Tetragonal Pb5C2Ge3 from first principles

This crystal was built from Si5C2Ge3 (I-4m2; itself made from SiGe by substitution) by replacing Si by Pb.

How was it computed?
VASP relaxed the cell in PBEsol, with PBE PAW potentials (C, Ge_d, Pb_d), a 520 eV cutoff, Gaussian smearing of 0.1 eV. A copy was also relaxed with the machine-learned potential PET-OMAD-S.

Computing times, on virtual CPUs of a shared server
Method | k-points | One run
PBEsol (VASP) | 7×7×7 | 2.6 min on 4 CPUs
r2SCAN (VASP) | 7×7×7 | 11 min on 4 CPUs
PET-OMAD-S | n/a | under 1 s on 1 CPU
One run is the wall time to compute the 10-atom cell from scratch, at fixed geometry with those k-points, plus any analysis of its bands, orbitals and charges, which differs between methods.

The density of states is a broadened average over interpolated bands, and can be 20% or more from the value at the Fermi level itself. The formation energy's elemental references include diamond-cubic C.

What does the calculation predict?
Method | Formation energy (eV/atom) | Volume per atom (Å³) | Bulk modulus (GPa) | Density of states at E_F (states/eV per atom)
PBEsol | 0.869 | 25.85 | n/a | 0.17
PET-OMAD-S | 0.861 | 25.74 | 53 | n/a

It has no band gap in PBEsol, and the states at the Fermi level are mainly Ge p and Pb p. Local-orbital PBE in the program SIESTA disagrees on the volume per atom, giving 28.07 Å³.

What is known of its stability?
At 0 K, PET-OMAD-S finds no imaginary vibration in a supercell of 40 atoms. In PBEsol it is unstable against its elements.

Where are the atoms?
The crystal is tetragonal (I-4m2). Its primitive cell in POSCAR format:
Pb5C2Ge3
1.0
0 -4.1416 0
-4.1416 0 0
2.0708 -2.0708 -15.0685
C Pb Ge
2 5 3
Direct
0.0392 0.4608 0.9215
0.4608 0.0392 0.0785
0.8074 0.1926 0.3853
0.1926 0.8074 0.6147
0.5787 0.4213 0.8426
0 0 0
0.4213 0.5787 0.1574
0.25 0.25 0.5
0.6369 0.8631 0.7262
0.8631 0.6369 0.2738